Monoclinic CuInSn from first principles

This crystal was modelled from AgInSn (P2/m) by replacing Ag by Cu.

How was it computed?
Structure relaxed by PBEsol in a DFT program.

Computing times, on virtual CPUs of a shared AMD EPYC server
Method | k-points | One run
PBEsol | 6×13×6 | 64 s on 1 CPU
One run is the wall time to compute the 6-atom cell from scratch, at fixed geometry with those k-points, plus any analysis of its bands, orbitals and charges, which differs between methods.

PBEsol: This metal's shear constants change too much with the k-mesh or smearing to give. The plasma energy is the unscreened one, from the bands' slopes on the Fermi surface, which was sampled on a fine grid of its own, and not on the k-mesh. It is not the plasmon's energy, which is shifted by transitions between bands. Among metals that have been measured, Drude fits to optical data mostly come within 10% of such values for simple and noble metals. They are up to about 40% lower for transition metals and their compounds, and lower still for strongly correlated ones. The mean over directions is a root mean square. The product ρλ of resistivity and mean free path follows from the Fermi surface alone, which was sampled on a fine grid of its own, and not on the k-mesh. It assumes one mean free path λ for all electrons, and gives neither ρ nor λ by itself. The smaller it is, the less resistivity a thin film's or wire's surfaces add. As a guide to real films it is rough: among metals that have been measured, fits to resistivity against thickness match it for some, and are larger for most, at times tenfold. The mean over directions is a harmonic one.

Where are the atoms?
data_CuInSn
_symmetry_space_group_name_H-M 'P2/m'
_symmetry_Int_Tables_number 10
_cell_length_a 6.45
_cell_length_b 3.012
_cell_length_c 6.505
_cell_angle_alpha 90
_cell_angle_beta 106.21
_cell_angle_gamma 90
loop_
_atom_site_label
_atom_site_fract_x
_atom_site_fract_y
_atom_site_fract_z
Cu1 0.7885 0 0.0016
In1 0.0912 0.5 0.3018
Sn1 0.5769 0.5 0.2568

What is known of its stability?
At 0 K, PBEsol finds an imaginary vibration in a supercell of 96 atoms, which may only come from too few k-points. In PBEsol it is unstable against its elements.

What does the calculation predict?
Formation energy (eV/atom): PBEsol gives 0.044
Volume per atom (Å³): PBEsol gives 20.23
Drude plasma energy (mean over directions), in eV: PBEsol gives 6.90
Resistivity times mean free path, ρλ (mean over directions), in 10⁻¹⁶ Ω m²: PBEsol gives 11.5

It has no band gap in PBEsol. r2SCAN+SOC in a DFT program has no result, as its relaxation didn't settle in 14 steps. The hybrid HSE06 in a DFT program has no result, as it relaxes the crystal to another structure.